Magnetic moments of CaCo6As4 (P-6m2)

The starting structure is that of CaRh6As4 (P-6m2), with Rh replaced by Co.

VASP relaxed the atoms and the lattice in PBE, with PBE PAW potentials (Ca_pv, Co, As), a 520 eV cutoff, Gaussian smearing of 0.1 eV and 5×5×7 k-points along the computed cell's own vectors. The spins are collinear and spin–orbit coupling is left out, so no moment has an orbital part. An atom's moment is the part within a sphere round it, so the atoms' moments needn't add up to the cell's. In a test, a search of spin orders like the one below ended with antiparallel spins for three in four known antiferromagnets, and with parallel ones for seven in eight ferromagnets.

Computing times, on virtual CPUs of a shared server
Method | k-points | Work | Runs | Total CPU time
PBE (VASP) | 5×5×7 | 1 cell of 11 atoms, relaxed | 6 | 6.7 h
A total includes any relaxation, mostly from another method's geometry, and further runs for band edges, spin states, other properties or references, whose cells and meshes can differ.

The PBE formation energy is against the pure elements, each relaxed by the same method, and has no fitted corrections. In a test on known compounds, such values lay typically 0.05 eV per atom from measured enthalpies, and over 0.18 in one case of ten. It doesn't show whether the crystal is stable against other compounds.

The crystal is hexagonal, P-6m2 (No. 187), with a = 6.836 Å, c = 3.637 Å. These and the sites are of the conventional cell, and the computed one has 11 atoms.

Element | Site | Position | Spin moment in PBE (μB)
Ca | 1e | 2/3, 1/3, 0 | 0.00
Co | 3k | 0.2567, 0.1284, 1/2 | 0.03
Co | 3j | 0.2031, 0.4061, 0 | 0.12
As | 3k | 0.0431, 0.5215, 1/2 | 0.00
As | 1a | 0, 0, 0 | 0.00

Net spin moment of the 11-atom cell: PBE gives 0.43 μB
Formation energy: PBE gives −0.388 eV/atom
Volume: PBE gives 13.38 Å³ per atom

In PBE the state given has parallel spins, and no gap or one of under 0.1 eV. Its spins started with sizes of 2.5 μB on Co. The crystal was first relaxed from a start with parallel spins, and two other patterns of signs were then tried at that geometry. The first state is the one given. The nearest other had no atom with a moment of 0.1 μB or more, with a net moment of 0.00 μB for this cell, and lay within 1 meV per atom of Co of it, above or below. So small a difference leaves the true order open. The relaxation kept the symmetry of the atoms and their starting spins. Any distortions of under 0.02 Å were then averaged out.